Relaxed structures: Nb5Te

Films of Nb5Te with (010) faces were cut to different thicknesses. Each has the bulk's composition, and bare surfaces. The in-plane lattice was held at the bulk's, and all atoms relaxed.

The (010) surface of Nb5Te (Cmmm), 6.9 Å film, relaxed in r2SCAN:
6
Lattice="4.5873 0.0001 0 -0.0001 3.5138 0 0 0 17.7406" pbc="T T F"
Nb 0 0 6.543
Nb 2.294 1.757 6.704
Nb 2.294 0 8.87
Te 0 1.757 8.87
Nb 2.294 1.757 11.037
Nb 0 0 11.198

The (010) surface of Nb5Te (Cmmm), 6.9 Å film, relaxed in PBEsol:
6
Lattice="4.5384 0.0001 0 -0.0001 3.4581 0 0 0 17.7406" pbc="T T F"
Nb 0 0 6.565
Nb 2.269 1.729 6.664
Nb 2.269 0 8.87
Te 0 1.729 8.87
Nb 2.269 1.729 11.077
Nb 0 0 11.176

The (010) surface of Nb5Te (Cmmm), 13.7 Å film, relaxed in r2SCAN:
12
Lattice="4.5873 0.0001 0 -0.0001 3.5138 0 0 0 24.6141" pbc="T T F"
Nb 0 0 6.628
Nb 2.294 1.757 6.57
Nb 2.294 0 8.762
Te 0 1.757 8.926
Nb 2.294 1.757 11.082
Nb 0 0 11.247
Nb 2.294 0 13.367
Nb 0 1.757 13.532
Te 2.294 1.757 15.688
Nb 0 0 15.852
Nb 2.294 0 17.986
Nb 0 1.757 18.044

The (010) surface of Nb5Te (Cmmm), 13.7 Å film, relaxed in PBEsol:
12
Lattice="4.5384 0.0001 0 -0.0001 3.4581 0 0 0 24.6141" pbc="T T F"
Nb 0 0 6.647
Nb 2.269 1.729 6.557
Nb 2.269 0 8.764
Te 0 1.729 8.946
Nb 2.269 1.729 11.083
Nb 0 0 11.257
Nb 2.269 0 13.357
Nb 0 1.729 13.531
Te 2.269 1.729 15.668
Nb 0 0 15.85
Nb 2.269 0 17.967
Nb 0 1.729 18.058

The (010) surface of Nb5Te (Cmmm), 20.6 Å film, relaxed in r2SCAN:
18
Lattice="4.5873 0.0001 0 -0.0001 3.5138 0 0 0 31.4876" pbc="T T F"
Nb 2.294 1.757 6.549
Nb 0 0 6.648
Nb 2.294 0 8.739
Te 0 1.757 8.939
Nb 2.294 1.757 11.078
Nb 0 0 11.261
Nb 2.294 0 13.388
Nb 0 1.757 13.489
Nb 0 0 15.744
Te 2.294 1.757 15.744
Nb 0 1.757 17.999
Nb 2.294 0 18.1
Nb 0 0 20.226
Nb 2.294 1.757 20.409
Te 0 1.757 22.549
Nb 2.294 0 22.749
Nb 0 0 24.84
Nb 2.294 1.757 24.938

The (010) surface of Nb5Te (Cmmm), 20.6 Å film, relaxed in PBEsol:
18
Lattice="4.5384 0.0001 0 -0.0001 3.4581 0 0 0 31.4876" pbc="T T F"
Nb 2.269 1.729 6.542
Nb 0 0 6.671
Nb 2.269 0 8.749
Te 0 1.729 8.963
Nb 2.269 1.729 11.09
Nb 0 0 11.275
Nb 2.269 0 13.389
Nb 0 1.729 13.489
Nb 0 0 15.744
Te 2.269 1.729 15.744
Nb 0 1.729 17.998
Nb 2.269 0 18.099
Nb 0 0 20.213
Nb 2.269 1.729 20.398
Te 0 1.729 22.524
Nb 2.269 0 22.739
Nb 0 0 24.816
Nb 2.269 1.729 24.946
